Relaxed structures: TaV2Mn3

Films of TaV2Mn3 were cut with (110) or (101) faces. Each has the bulk's composition, and bare surfaces. Indices refer to the conventional cell of the ordered crystal (P4/mmm). On the cubic axes of the simpler crystal in which V and Ta aren't told apart, (110) is of the type {110} and (101) is of the type {310}. The in-plane lattice was held at the bulk's, and all atoms relaxed.

The (110) surface of TaV2Mn3 (P4/mmm), 8.2 Å film, spin-polarized, relaxed in r2SCAN (doubtful):
24
Lattice="8.7736 0 0 0 4.1349 0 0 0 19.162" pbc="T T F"
Ta 0 2.067 6.164
V 2.94 2.067 6.295
V 5.833 2.067 6.295
Mn 1.537 0 6.425
Mn 7.237 0 6.425
Mn 4.387 0 6.452
Ta 0 0 8.48
V 2.945 0 8.509
V 5.829 0 8.509
Mn 1.516 2.067 8.466
Mn 4.387 2.067 8.503
Mn 7.257 2.067 8.466
Mn 1.516 0 10.696
Mn 4.387 0 10.659
Mn 7.257 0 10.696
Ta 0 2.067 10.682
V 2.945 2.067 10.653
V 5.829 2.067 10.653
Mn 1.537 2.067 12.737
Mn 4.387 2.067 12.71
Mn 7.237 2.067 12.737
V 2.94 0 12.867
V 5.833 0 12.867
Ta 0 0 12.998

The (110) surface of TaV2Mn3 (P4/mmm), 8.2 Å film, spin-polarized, relaxed in PBEsol (doubtful):
24
Lattice="8.7273 0 0 0 4.108 0 0 0 19.162" pbc="T T F"
Ta 0 2.054 6.33
Mn 1.576 0 6.604
Mn 7.151 0 6.604
V 2.941 2.054 6.566
V 5.786 2.054 6.566
Mn 4.364 0 6.695
Ta 0 0 8.507
Mn 1.534 2.054 8.527
Mn 7.194 2.054 8.527
V 2.943 0 8.564
V 5.784 0 8.564
Mn 4.364 2.054 8.57
Mn 1.534 0 10.635
Mn 4.364 0 10.592
Mn 7.194 0 10.635
V 2.943 2.054 10.598
V 5.784 2.054 10.598
Ta 0 2.054 10.655
Mn 4.364 2.054 12.467
V 2.941 0 12.596
V 5.786 0 12.596
Mn 1.576 2.054 12.558
Mn 7.151 2.054 12.558
Ta 0 0 12.832

The (101) surface of TaV2Mn3 (P4/mmm), 8.3 Å film, relaxed in r2SCAN:
18
Lattice="9.2479 0 0 0 2.9238 0 0 0 20.3806" pbc="T T F"
V 5.301 0 6.71
Mn 1.116 1.462 6.738
Ta 8.396 0 7.276
Mn 3.804 1.462 7.528
V 1.88 0 8.323
Mn 6.418 1.462 8.299
V 4.579 0 9.333
Mn 0.068 1.462 9.25
Ta 7.403 0 10.19
Mn 2.779 1.462 10.19
V 0.979 0 11.048
Mn 5.491 1.462 11.13
V 3.678 0 12.058
Mn 8.388 1.462 12.082
Mn 1.754 1.462 12.852
Ta 6.411 0 13.105
Mn 4.443 1.462 13.643
V 0.257 0 13.67

The (101) surface of TaV2Mn3 (P4/mmm), 8.3 Å film, relaxed in PBEsol:
18
Lattice="9.198 0 0 0 2.9048 0 0 0 20.3806" pbc="T T F"
V 5.282 0 6.727
Mn 1.121 1.452 6.785
Ta 8.338 0 7.286
Mn 3.784 1.452 7.525
V 1.875 0 8.344
Mn 6.383 1.452 8.308
V 4.556 0 9.334
Mn 0.069 1.452 9.258
Ta 7.363 0 10.19
Mn 2.764 1.452 10.19
V 0.973 0 11.046
Mn 5.459 1.452 11.123
V 3.654 0 12.037
Mn 8.344 1.452 12.073
Mn 1.745 1.452 12.855
Ta 6.388 0 13.095
Mn 4.407 1.452 13.596
V 0.246 0 13.654
